Relaxed structures: ScAgZn2

Films of ScAgZn2 with (110) faces were cut to different thicknesses. Each has the bulk's composition, and bare surfaces. The in-plane lattice was held at the bulk's, and all atoms relaxed.

The (110) surface of ScAgZn2 (Fm-3m), 4.5 Å film, relaxed in r2SCAN:
8
Lattice="4.5238 0 0 0 6.3976 0 0 0 15.244" pbc="T T F"
Zn 0 1.625 6.127
Zn 0 4.773 6.127
Ag 2.262 0 6.493
Sc 2.262 3.199 6.893
Sc 0 0 8.351
Ag 0 3.199 8.751
Zn 2.262 1.574 9.117
Zn 2.262 4.824 9.117

The (110) surface of ScAgZn2 (Fm-3m), 4.5 Å film, relaxed in PBEsol:
8
Lattice="4.4874 0 0 0 6.3462 0 0 0 15.244" pbc="T T F"
Zn 0 1.608 6.141
Zn 0 4.738 6.141
Ag 2.244 0 6.525
Sc 2.244 3.173 6.891
Sc 0 0 8.353
Ag 0 3.173 8.719
Zn 2.244 1.565 9.103
Zn 2.244 4.781 9.103

The (110) surface of ScAgZn2 (Fm-3m), 9.0 Å film, relaxed in r2SCAN:
16
Lattice="4.5238 0 0 0 6.3976 0 0 0 19.7321" pbc="T T F"
Sc 2.262 3.199 6.305
Zn 0 1.676 6.442
Zn 0 4.722 6.442
Ag 2.262 0 6.649
Sc 0 0 8.644
Zn 2.262 1.745 8.691
Zn 2.262 4.652 8.691
Ag 0 3.199 8.922
Ag 2.262 0 10.81
Zn 0 1.454 11.041
Zn 0 4.944 11.041
Sc 2.262 3.199 11.088
Ag 0 3.199 13.083
Zn 2.262 1.523 13.29
Zn 2.262 4.875 13.29
Sc 0 0 13.427

The (110) surface of ScAgZn2 (Fm-3m), 9.0 Å film, relaxed in PBEsol:
16
Lattice="4.4874 0 0 0 6.3462 0 0 0 19.7321" pbc="T T F"
Zn 0 1.643 6.433
Sc 2.244 3.173 6.37
Zn 0 4.703 6.433
Ag 2.244 0 6.676
Sc 0 0 8.636
Zn 2.244 1.717 8.73
Zn 2.244 4.63 8.73
Ag 0 3.173 8.895
Ag 2.244 0 10.837
Zn 0 1.457 11.002
Zn 0 4.89 11.002
Sc 2.244 3.173 11.096
Ag 0 3.173 13.056
Zn 2.244 1.53 13.299
Zn 2.244 4.816 13.299
Sc 0 0 13.362

The (110) surface of ScAgZn2 (Fm-3m), 13.5 Å film, relaxed in r2SCAN:
24
Lattice="4.5238 0 0 0 6.3976 0 0 0 24.2202" pbc="T T F"
Sc 2.262 3.199 6.316
Zn 0 1.619 6.387
Zn 0 4.778 6.387
Ag 2.262 0 6.618
Sc 0 0 8.652
Zn 2.262 1.71 8.674
Zn 2.262 4.688 8.674
Ag 0 3.199 8.804
Ag 2.262 0 10.913
Zn 0 1.586 10.99
Sc 2.262 3.199 10.99
Zn 0 4.812 10.99
Sc 0 0 13.23
Zn 2.262 1.613 13.23
Zn 2.262 4.785 13.23
Ag 0 3.199 13.307
Ag 2.262 0 15.416
Zn 0 1.489 15.546
Zn 0 4.909 15.546
Sc 2.262 3.199 15.568
Ag 0 3.199 17.602
Zn 2.262 1.58 17.834
Zn 2.262 4.818 17.834
Sc 0 0 17.904

The (110) surface of ScAgZn2 (Fm-3m), 13.5 Å film, relaxed in PBEsol:
24
Lattice="4.4874 0 0 0 6.3462 0 0 0 24.2202" pbc="T T F"
Zn 0 1.599 6.418
Sc 2.244 3.173 6.379
Zn 0 4.747 6.418
Ag 2.244 0 6.664
Sc 0 0 8.675
Zn 2.244 1.688 8.718
Zn 2.244 4.658 8.718
Ag 0 3.173 8.816
Ag 2.244 0 10.932
Zn 0 1.575 10.992
Sc 2.244 3.173 11.005
Zn 0 4.771 10.992
Sc 0 0 13.216
Zn 2.244 1.598 13.228
Zn 2.244 4.748 13.228
Ag 0 3.173 13.288
Ag 2.244 0 15.404
Zn 0 1.485 15.502
Sc 2.244 3.173 15.545
Zn 0 4.861 15.502
Ag 0 3.173 17.556
Sc 0 0 17.841
Zn 2.244 1.574 17.802
Zn 2.244 4.772 17.802

The (110) surface of ScAgZn2 (Fm-3m), 18.0 Å film, relaxed in r2SCAN:
32
Lattice="4.5238 0 0 0 6.3976 0 0 0 28.7082" pbc="T T F"
Sc 2.262 3.199 6.299
Zn 0 1.62 6.368
Zn 0 4.777 6.368
Ag 2.262 0 6.6
Sc 0 0 8.637
Zn 2.262 1.713 8.655
Zn 2.262 4.685 8.655
Ag 0 3.199 8.802
Ag 2.262 0 10.864
Zn 0 1.558 10.99
Sc 2.262 3.199 10.973
Zn 0 4.84 10.99
Zn 2.262 1.565 13.178
Ag 0 3.199 13.232
Zn 2.262 4.832 13.178
Sc 0 0 13.28
Sc 2.262 3.199 15.428
Ag 2.262 0 15.477
Zn 0 1.634 15.53
Zn 0 4.764 15.53
Sc 0 0 17.735
Zn 2.262 1.641 17.718
Zn 2.262 4.757 17.718
Ag 0 3.199 17.844
Ag 2.262 0 19.906
Zn 0 1.486 20.053
Sc 2.262 3.199 20.071
Zn 0 4.911 20.053
Ag 0 3.199 22.108
Zn 2.262 1.578 22.34
Zn 2.262 4.819 22.34
Sc 0 0 22.409

The (110) surface of ScAgZn2 (Fm-3m), 18.0 Å film, relaxed in PBEsol:
32
Lattice="4.4874 0 0 0 6.3462 0 0 0 28.7082" pbc="T T F"
Zn 0 1.6 6.418
Sc 2.244 3.173 6.379
Zn 0 4.747 6.418
Ag 2.244 0 6.664
Sc 0 0 8.678
Zn 2.244 1.691 8.717
Zn 2.244 4.656 8.717
Ag 0 3.173 8.828
Ag 2.244 0 10.906
Zn 0 1.551 11.005
Sc 2.244 3.173 11.006
Zn 0 4.795 11.005
Zn 2.244 1.557 13.2
Ag 0 3.173 13.236
Zn 2.244 4.789 13.2
Sc 0 0 13.276
Sc 2.244 3.173 15.433
Ag 2.244 0 15.472
Zn 0 1.616 15.508
Zn 0 4.73 15.508
Sc 0 0 17.702
Zn 2.244 1.622 17.703
Zn 2.244 4.724 17.703
Ag 0 3.173 17.802
Ag 2.244 0 19.88
Zn 0 1.483 19.992
Sc 2.244 3.173 20.03
Zn 0 4.864 19.992
Ag 0 3.173 22.044
Sc 0 0 22.33
Zn 2.244 1.574 22.29
Zn 2.244 4.773 22.29
